Relaxed structures: CsCaH3

One point defect at a time was put into CsCaH3: H vacancy; Ca vacancy; Li interstitial. The perfect cell has 40 atoms. Its lattice was held, and the atoms relaxed.

CsCaH3 (Pm-3m), relaxed in r2SCAN (VASP):
{"group": "Pm-3m", "cell": {"a": 4.608}, "sites": [["Ca", "1b", 0.5, 0.5, 0.5], ["Cs", "1a", 0, 0, 0], ["H", "3c", 0, 0.5, 0.5]]}

A neutral H vacancy in CsCaH3 (Pm-3m), 40-atom cell, spin-polarized, relaxed in r2SCAN (VASP):
{"group": "P4/mmm", "cell": {"a": 9.215, "c": 9.215}, "sites": [["Ca", "2g", 0, 0, 0.2536], ["Ca", "2h", 0.5, 0.5, 0.2501], ["Ca", "4i", 0, 0.5, 0.2501], ["Cs", "4j", 0.2526, 0.2526, 0], ["Cs", "4k", 0.2506, 0.2506, 0.5], ["H", "1b", 0, 0, 0.5], ["H", "1c", 0.5, 0.5, 0], ["H", "1d", 0.5, 0.5, 0.5], ["H", "2e", 0, 0.5, 0.5], ["H", "2f", 0, 0.5, 0], ["H", "8s", 0, 0.2498, 0.251], ["H", "8t", 0.2501, 0.5, 0.2503]]}

A neutral H vacancy in CsCaH3 (Pm-3m), 40-atom cell, spin-polarized, relaxed in PBEsol (GPAW):
{"group": "P4/mmm", "cell": {"a": 9.078, "c": 9.078}, "sites": [["Ca", "2g", 0, 0, 0.2532], ["Ca", "2h", 0.5, 0.5, 0.25], ["Ca", "4i", 0, 0.5, 0.2499], ["Cs", "4j", 0.2533, 0.2533, 0], ["Cs", "4k", 0.2507, 0.2507, 0.5], ["H", "1b", 0, 0, 0.5], ["H", "1c", 0.5, 0.5, 0], ["H", "1d", 0.5, 0.5, 0.5], ["H", "2e", 0, 0.5, 0.5], ["H", "2f", 0, 0.5, 0], ["H", "8s", 0, 0.2497, 0.2504], ["H", "8t", 0.2501, 0.5, 0.2504]]}

A neutral Ca vacancy in CsCaH3 (Pm-3m), 40-atom cell, spin-polarized, relaxed in r2SCAN (VASP):
{"group": "Pm-3m", "cell": {"a": 9.215}, "sites": [["Ca", "1b", 0.5, 0.5, 0.5], ["Ca", "3c", 0, 0.5, 0.5], ["Ca", "3d", 0, 0, 0.5], ["Cs", "8g", 0.2441, 0.2441, 0.2441], ["H", "6e", 0, 0, 0.2612], ["H", "6f", 0.2496, 0.5, 0.5], ["H", "12h", 0, 0.2499, 0.5]]}

A neutral Ca vacancy in CsCaH3 (Pm-3m), 40-atom cell, spin-polarized, relaxed in PBEsol (GPAW):
{"group": "Pm-3m", "cell": {"a": 9.078}, "sites": [["Ca", "1b", 0.5, 0.5, 0.5], ["Ca", "3c", 0, 0.5, 0.5], ["Ca", "3d", 0, 0, 0.5], ["Cs", "8g", 0.2434, 0.2434, 0.2434], ["H", "6e", 0, 0, 0.2582], ["H", "6f", 0.2497, 0.5, 0.5], ["H", "12h", 0, 0.2499, 0.5]]}

A neutral Li interstitial in CsCaH3 (Pm-3m), 40-atom cell, relaxed in r2SCAN (VASP):
{"group": "P4/mmm", "cell": {"a": 9.215, "c": 9.215}, "sites": [["Ca", "4j", 0.2501, 0.2501, 0], ["Ca", "4k", 0.2461, 0.2461, 0.5], ["Cs", "2g", 0, 0, 0.2494], ["Cs", "2h", 0.5, 0.5, 0.2906], ["Cs", "4i", 0, 0.5, 0.2556], ["H", "4l", 0, 0.2618, 0], ["H", "4m", 0, 0.2484, 0.5], ["H", "4n", 0.2916, 0.5, 0], ["H", "4o", 0.2479, 0.5, 0.5], ["H", "8r", 0.2518, 0.2518, 0.2499], ["Li", "1c", 0.5, 0.5, 0]]}

A neutral Li interstitial in CsCaH3 (Pm-3m), 40-atom cell, relaxed in PBEsol (GPAW):
{"group": "P4/mmm", "cell": {"a": 9.078, "c": 9.078}, "sites": [["Ca", "4j", 0.2496, 0.2496, 0], ["Ca", "4k", 0.2462, 0.2462, 0.5], ["Cs", "2g", 0, 0, 0.2499], ["Cs", "2h", 0.5, 0.5, 0.2914], ["Cs", "4i", 0, 0.5, 0.2558], ["H", "4l", 0, 0.2622, 0], ["H", "4m", 0, 0.2484, 0.5], ["H", "4n", 0.2896, 0.5, 0], ["H", "4o", 0.2481, 0.5, 0.5], ["H", "8r", 0.2521, 0.2521, 0.25], ["Li", "1c", 0.5, 0.5, 0]]}
